Orthorhombic TiZrSi from first principles

TiZrSi was built from TiNiGe (Pnma) by replacing Ni by Zr, then replacing Ge by Si.

The DFT code relaxed the cell in PBEsol, with the DFT code's soft PAW datasets, plane waves to 420 eV, Gaussian smearing of 0.1 eV. A copy was also relaxed with the machine-learned potential PET-OMAD-S and r2SCAN.

Computing times, on virtual CPUs of a shared Intel Xeon (Granite Rapids) server
Method | k-points | One run
PBEsol | 10×10×7 | 52 s on 1 CPU
r2SCAN | 10×10×7 | 1.8 min on 1 CPU
PET-OMAD-S | n/a | under 1 s on 1 CPU
One run is the wall time to compute the 6-atom cell from scratch, at fixed geometry with those k-points, plus any analysis of its bands, orbitals and charges, which differs between methods.

The density of states is a broadened average over interpolated bands, and can be 20% or more from the value at the Fermi level itself.

The crystal is orthorhombic, Cmcm (No. 63), with a = 3.796 Å, b = 9.860 Å, c = 5.553 Å. Its sites are Ti 4a (0, 0, 0); Zr 4c (0, 0.304, 1/4); Si 4c (0, 0.608, 1/4).

Method | Formation energy (eV/atom) | Volume per atom (Å³) | Bulk modulus (GPa) | Density of states within 0.4 eV of E_F (states/eV per atom)
PBEsol | −0.720 | 17.32 | n/a | 1.10
PET-OMAD-S | −0.749 | 17.37 | 120 | n/a
r2SCAN | −0.702 | 17.81 | n/a | 1.06

It has no band gap in PBEsol, and the states at the Fermi level are mainly Ti d and Zr d.

At 0 K, PET-OMAD-S finds no imaginary vibration in a supercell of 48 atoms.